Crystal record: Mg4Tm2ErNi4 (Immm)

The starting structure is that of Er3Cu4Sn4 (Immm), with the Er on one of its sites replaced by Tm, Cu replaced by Ni, and Sn replaced by Mg.

Method
VASP relaxed the atoms and the lattice in PBE, with PBE PAW potentials (Mg, Ni_pv, Er_3, Tm_3), a 520 eV cutoff, Gaussian smearing of 0.1 eV and 6×6×6 k-points along the computed cell's own vectors. The spins are collinear and spin–orbit coupling is left out, so no moment has an orbital part. An atom's moment is the part within a sphere round it, so the atoms' moments needn't add up to the cell's.

Computing times, on virtual CPUs of a shared server
Method | k-points | Work | Runs | Total CPU time
PBE (VASP) | 6×6×6 | 1 cell of 11 atoms, relaxed | 10 | 11 h
A total includes any relaxation, mostly from another method's geometry, and further runs for band edges, spin states, other properties or references, whose cells and meshes can differ.

A machine-learned potential finds that the relaxed structure, once disturbed, distorts and gains about 117 meV per atom or more. The 4f electrons of Er are frozen in the core, as in Er³⁺, so no computed moment includes theirs. By Hund's rules the free ion has 9 μB, from spin and orbit together, and a crystal's field can lower that. The 4f electrons of Tm are frozen in the core, as in Tm³⁺, so no computed moment includes theirs. By Hund's rules the free ion has 7 μB, from spin and orbit together, and a crystal's field can lower that. The PBE formation energy is against the pure elements, each relaxed by the same method, and has no fitted corrections. In a test on known compounds, such values lay typically 0.05 eV per atom from measured enthalpies, and over 0.18 in one case of ten. It doesn't show whether the crystal is stable against other compounds.

Results
Net spin moment of the 11-atom cell, without the 4f electrons of Er and Tm: PBE gives 0.00 μB
Formation energy: PBE gives −0.093 eV/atom
Volume: PBE gives 18.98 Å³ per atom

In PBE the state given has no atom with a moment of 0.1 μB or more, and no gap or one of under 0.1 eV. Its spins started with sizes of 1.5 μB on Ni. The crystal was first relaxed from a start with parallel spins, and two other patterns of signs were then tried at that geometry. Both ended with much the same moments as the first. An order that wasn't tried may lie lower. The relaxation kept the symmetry of the atoms and their starting spins. Any distortions of under 0.02 Å were then averaged out.

Structure
The crystal is orthorhombic (Immm). Its 11-atom cell in JSON:
{"lattice_angstrom": [[-4.4603, 0.0, 0.0], [0.0, 6.5553, 0.0], [2.2302, -3.2776, -7.1392]], "species": ["Mg", "Mg", "Mg", "Mg", "Ni", "Ni", "Ni", "Ni", "Er", "Tm", "Tm"], "fractional": [[0.7886, 0.7886, 0.5771], [0.2114, 0.2114, 0.4229], [0.5, 0.2977, 0.0], [0.5, 0.7023, 0.0], [0.6702, 0.3615, 0.3404], [0.6702, 0.9788, 0.3404], [0.3298, 0.6385, 0.6596], [0.3298, 0.0212, 0.6596], [0.0, 0.0, 0.0], [0.1445, 0.6445, 0.289], [0.8555, 0.3555, 0.711]]}

Spin moments in μB, without the 4f electrons of Er and Tm, in the same order of atoms:
PBE: 0.00 0.00 0.00 0.00 0.00 0.00 0.00 0.00 0.00 0.00 0.00